TiTa4NbGe3 (R3)

This crystal was derived from TiNb5C3 (R3; itself made from Nb2C by substitution) by replacing C by Ge, then replacing 80% of the Nb by Ta in an ordered pattern.

Structure relaxed by PBEsol in our DFT code. Relaxed separately: the hybrid HSE06 (our DFT code), the machine-learned potential PET-OMat-S and r2SCAN (our DFT code).

Computing times, on virtual CPUs of a shared AMD EPYC server
Method | k-points | One run
PBEsol (our DFT code) | 7×7×7 | 83 s on 1 CPU
r2SCAN (our DFT code) | 7×7×7 | 70 s on 1 CPU
MS1 (VASP) | 7×7×7 | not given
HSE06 (our DFT code) | 7×7×7 | 90 s on 8 CPUs
PET-OMat-S | n/a | under 1 s on 1 CPU
One run is the wall time to compute the 9-atom cell from scratch, at fixed geometry with those k-points, plus any analysis of its bands, orbitals and charges, which differs between methods.

A machine-learned potential finds that this structure, once disturbed, distorts and gains at least 206 meV per atom. HSE06 tends to make a metal's bands too wide and its moments too large, so a GGA is often nearer to measurement. The density of states is a broadened average over interpolated bands, and can be 20% or more from the value at the Fermi level itself.

data_TiTa4NbGe3
_symmetry_space_group_name_H-M 'R3'
_symmetry_Int_Tables_number 146
_cell_length_a 5.649
_cell_length_b 5.649
_cell_length_c 17.129
_cell_angle_alpha 90
_cell_angle_beta 90
_cell_angle_gamma 120
loop_
_atom_site_label
_atom_site_fract_x
_atom_site_fract_y
_atom_site_fract_z
Ge1 0.3341 0.0029 0.333
Ti1 0 0 0.8946
Ta1 0 0 0.5603
Ta2 0.6661 0.0002 0.1069
Nb1 0 0 0.2254

At 0 K, PBEsol finds it unstable against strain.

Property | Method and value
Formation energy (eV/atom) | PBEsol gives −0.004, HSE06 gives −0.025, PET-OMat-S gives 0.032, r2SCAN gives 0.012
Volume per atom (Å³) | PBEsol gives 17.54, HSE06 gives 17.88, PET-OMat-S gives 18.23, r2SCAN gives 17.98
Density of states within 0.4 eV of E_F (states/eV per atom) | PBEsol gives 0.57, HSE06 gives 0.38, r2SCAN gives 0.47

It has no band gap in PBEsol. It has none in HSE06 either.